Relaxed structures: Ta3Nb4C7

The amount of Ti in Ta3Nb4C7 was varied, by putting it in place of one Ta atom (site 2 of 2) in cells of 42 and 28 atoms. In each cell the atoms and the lattice relaxed.

Ta3Nb4C7 (R-3m), relaxed in PBEsol:
{"group": "R-3m", "cell": {"a": 3.144, "c": 53.907}, "sites": [["C", "3b", 0, 0, 0.5], ["C", "6c", 0, 0, 0.0717], ["C", "6c", 0, 0, 0.2146], ["C", "6c", 0, 0, 0.3568], ["Nb", "6c", 0, 0, 0.143], ["Nb", "6c", 0, 0, 0.2857], ["Ta", "3a", 0, 0, 0], ["Ta", "6c", 0, 0, 0.4285]]}

Ti substituting for Ta (site 2 of 2) in Ta3Nb4C7 (R-3m), 11.1% Ti, relaxed in r2SCAN:
{"group": "C2/m", "cell": {"a": 5.472, "b": 9.48, "c": 18.15, "beta": 95.81}, "sites": [["C", "2d", 0, 0.5, 0.5], ["C", "4h", 0, 0.1667, 0.5], ["C", "4i", 0.0717, 0, 0.2151], ["C", "4i", 0.1455, 0.5, 0.9305], ["C", "4i", 0.215, 0, 0.6444], ["C", "8j", 0.0715, 0.3333, 0.2148], ["C", "8j", 0.1425, 0.1657, 0.9304], ["C", "8j", 0.2148, 0.3333, 0.6444], ["Nb", "4i", 0.1433, 0, 0.4292], ["Nb", "4i", 0.2165, 0.5, 0.1423], ["Nb", "8j", 0.1433, 0.3334, 0.4293], ["Nb", "8j", 0.213, 0.1655, 0.1423], ["Ta", "4g", 0, 0.3333, 0], ["Ta", "4i", 0.0719, 0.5, 0.7154], ["Ta", "8j", 0.072, 0.1666, 0.7154], ["Ti", "2a", 0, 0, 0]]}

Ti substituting for Ta (site 2 of 2) in Ta3Nb4C7 (R-3m), 11.1% Ti, relaxed in PBEsol:
{"group": "C2/m", "cell": {"a": 5.438, "b": 9.421, "c": 18.031, "beta": 95.81}, "sites": [["C", "2d", 0, 0.5, 0.5], ["C", "4h", 0, 0.1666, 0.5], ["C", "4i", 0.0716, 0, 0.2147], ["C", "4i", 0.1461, 0.5, 0.9303], ["C", "4i", 0.2148, 0, 0.6441], ["C", "8j", 0.0715, 0.3333, 0.2144], ["C", "8j", 0.1421, 0.1654, 0.9303], ["C", "8j", 0.2147, 0.3333, 0.6441], ["Nb", "4i", 0.143, 0, 0.429], ["Nb", "4i", 0.2157, 0.5, 0.1422], ["Nb", "8j", 0.143, 0.3333, 0.429], ["Nb", "8j", 0.2132, 0.1658, 0.1422], ["Ta", "4g", 0, 0.3333, 0], ["Ta", "4i", 0.0716, 0.5, 0.7152], ["Ta", "8j", 0.0718, 0.1667, 0.7152], ["Ti", "2a", 0, 0, 0]]}

Ti substituting for Ta (site 2 of 2) in Ta3Nb4C7 (R-3m), 16.7% Ti, relaxed in r2SCAN:
{"group": "R-3m", "cell": {"a": 3.158, "c": 108.239}, "sites": [["C", "6c", 0, 0, 0.0354], ["C", "6c", 0, 0, 0.1071], ["C", "6c", 0, 0, 0.1784], ["C", "6c", 0, 0, 0.2503], ["C", "6c", 0, 0, 0.3219], ["C", "6c", 0, 0, 0.3923], ["C", "6c", 0, 0, 0.464], ["Nb", "6c", 0, 0, 0.0712], ["Nb", "6c", 0, 0, 0.1427], ["Nb", "6c", 0, 0, 0.3566], ["Nb", "6c", 0, 0, 0.4282], ["Ta", "3b", 0, 0, 0.5], ["Ta", "6c", 0, 0, 0.2144], ["Ta", "6c", 0, 0, 0.2862], ["Ti", "3a", 0, 0, 0]]}

Ti substituting for Ta (site 2 of 2) in Ta3Nb4C7 (R-3m), 16.7% Ti, relaxed in PBEsol:
{"group": "R-3m", "cell": {"a": 3.138, "c": 107.533}, "sites": [["C", "6c", 0, 0, 0.0353], ["C", "6c", 0, 0, 0.1071], ["C", "6c", 0, 0, 0.1785], ["C", "6c", 0, 0, 0.2503], ["C", "6c", 0, 0, 0.322], ["C", "6c", 0, 0, 0.3923], ["C", "6c", 0, 0, 0.464], ["Nb", "6c", 0, 0, 0.0711], ["Nb", "6c", 0, 0, 0.1427], ["Nb", "6c", 0, 0, 0.3565], ["Nb", "6c", 0, 0, 0.4282], ["Ta", "3b", 0, 0, 0.5], ["Ta", "6c", 0, 0, 0.2144], ["Ta", "6c", 0, 0, 0.2862], ["Ti", "3a", 0, 0, 0]]}
